Relaxed structures: Rb2GeClBr3

In Rb2GeClBr3, a fraction x of the Br atoms was replaced by I. Every composition used one cell of 7 atoms with 3 of these sites, and the atoms and the lattice relaxed.

Rb2GeClBr3 (Immm), relaxed in PBEsol+D3(BJ) (VASP):
{"group": "Immm", "cell": {"a": 5.097, "b": 5.305, "c": 16.787}, "sites": [["Br", "2d", 0, 0.5, 0], ["Br", "4i", 0, 0, 0.1646], ["Cl", "2b", 0, 0.5, 0.5], ["Ge", "2a", 0, 0, 0], ["Rb", "4i", 0, 0, 0.3609]]}

Rb2GeClBr3 (Immm), relaxed in vdW-DF2 (VASP):
{"group": "Immm", "cell": {"a": 5.359, "b": 5.597, "c": 17.607}, "sites": [["Br", "2d", 0, 0.5, 0], ["Br", "4i", 0, 0, 0.1657], ["Cl", "2b", 0, 0.5, 0.5], ["Ge", "2a", 0, 0, 0], ["Rb", "4i", 0, 0, 0.3607]]}

Rb2GeClBr3 (Immm), relaxed in optB88-vdW (SIESTA):
{"group": "Immm", "cell": {"a": 5.241, "b": 5.448, "c": 17.229}, "sites": [["Br", "2d", 0, 0.5, 0], ["Br", "4i", 0, 0, 0.1652], ["Cl", "2b", 0, 0.5, 0.5], ["Ge", "2a", 0, 0, 0], ["Rb", "4i", 0, 0, 0.3612]]}

Rb2GeClIBr2 (Immm), unstable to distortion according to a learned potential, relaxed in PBEsol (GPAW):
{"group": "Immm", "cell": {"a": 5.173, "b": 5.701, "c": 17.349}, "sites": [["Br", "4i", 0, 0, 0.161], ["Cl", "2b", 0, 0.5, 0.5], ["Ge", "2a", 0, 0, 0], ["I", "2d", 0, 0.5, 0], ["Rb", "4i", 0, 0, 0.3542]]}

Rb2GeClIBr2 (Immm), unstable to distortion according to a learned potential, relaxed in PBEsol+D3(BJ) (VASP):
{"group": "Immm", "cell": {"a": 5.1, "b": 5.612, "c": 17.085}, "sites": [["Br", "4i", 0, 0, 0.1626], ["Cl", "2b", 0, 0.5, 0.5], ["Ge", "2a", 0, 0, 0], ["I", "2d", 0, 0.5, 0], ["Rb", "4i", 0, 0, 0.3542]]}

Rb2GeClIBr2 (Immm), unstable to distortion according to a learned potential, relaxed in vdW-DF2 (VASP):
{"group": "Immm", "cell": {"a": 5.368, "b": 5.944, "c": 17.93}, "sites": [["Br", "4i", 0, 0, 0.1641], ["Cl", "2b", 0, 0.5, 0.5], ["Ge", "2a", 0, 0, 0], ["I", "2d", 0, 0.5, 0], ["Rb", "4i", 0, 0, 0.3541]]}

Rb2GeClIBr2 (Immm), unstable to distortion according to a learned potential, relaxed in HSE06 (VASP):
{"group": "Immm", "cell": {"a": 5.272, "b": 5.829, "c": 17.632}, "sites": [["Br", "4i", 0, 0, 0.1602], ["Cl", "2b", 0, 0.5, 0.5], ["Ge", "2a", 0, 0, 0], ["I", "2d", 0, 0.5, 0], ["Rb", "4i", 0, 0, 0.3539]]}

Rb2GeClIBr2 (Immm), unstable to distortion according to a learned potential, relaxed in optB88-vdW (SIESTA):
{"group": "Immm", "cell": {"a": 5.246, "b": 5.76, "c": 17.543}, "sites": [["Br", "4i", 0, 0, 0.1634], ["Cl", "2b", 0, 0.5, 0.5], ["Ge", "2a", 0, 0, 0], ["I", "2d", 0, 0.5, 0], ["Rb", "4i", 0, 0, 0.3544]]}

Rb2GeClI2Br (Immm), unstable to distortion according to a learned potential, relaxed in PBEsol (GPAW):
{"group": "Immm", "cell": {"a": 5.203, "b": 5.431, "c": 18.087}, "sites": [["Br", "2d", 0, 0.5, 0], ["Cl", "2b", 0, 0.5, 0.5], ["Ge", "2a", 0, 0, 0], ["I", "4i", 0, 0, 0.1648], ["Rb", "4i", 0, 0, 0.3676]]}

Rb2GeClI2Br (Immm), unstable to distortion according to a learned potential, relaxed in vdW-DF2 (VASP):
{"group": "Immm", "cell": {"a": 5.411, "b": 5.666, "c": 18.67}, "sites": [["Br", "2d", 0, 0.5, 0], ["Cl", "2b", 0, 0.5, 0.5], ["Ge", "2a", 0, 0, 0], ["I", "4i", 0, 0, 0.1678], ["Rb", "4i", 0, 0, 0.3679]]}

Rb2GeClI2Br (Immm), unstable to distortion according to a learned potential, relaxed in HSE06 (VASP):
{"group": "Immm", "cell": {"a": 5.301, "b": 5.544, "c": 18.502}, "sites": [["Br", "2d", 0, 0.5, 0], ["Cl", "2b", 0, 0.5, 0.5], ["Ge", "2a", 0, 0, 0], ["I", "4i", 0, 0, 0.1629], ["Rb", "4i", 0, 0, 0.3671]]}

Rb2GeClI3 (Immm), unstable to distortion according to a learned potential, relaxed in PBEsol (GPAW):
{"group": "Immm", "cell": {"a": 5.184, "b": 5.742, "c": 18.422}, "sites": [["Cl", "2b", 0, 0.5, 0.5], ["Ge", "2a", 0, 0, 0], ["I", "2d", 0, 0.5, 0], ["I", "4i", 0, 0, 0.1626], ["Rb", "4i", 0, 0, 0.3599]]}

Rb2GeClI3 (Immm), unstable to distortion according to a learned potential, relaxed in vdW-DF2 (VASP):
{"group": "Immm", "cell": {"a": 5.385, "b": 6.003, "c": 19.066}, "sites": [["Cl", "2b", 0, 0.5, 0.5], ["Ge", "2a", 0, 0, 0], ["I", "2d", 0, 0.5, 0], ["I", "4i", 0, 0, 0.1659], ["Rb", "4i", 0, 0, 0.3599]]}

Rb2GeClI3 (Immm), unstable to distortion according to a learned potential, relaxed in HSE06 (VASP):
{"group": "Immm", "cell": {"a": 5.278, "b": 5.87, "c": 18.787}, "sites": [["Cl", "2b", 0, 0.5, 0.5], ["Ge", "2a", 0, 0, 0], ["I", "2d", 0, 0.5, 0], ["I", "4i", 0, 0, 0.1613], ["Rb", "4i", 0, 0, 0.3596]]}
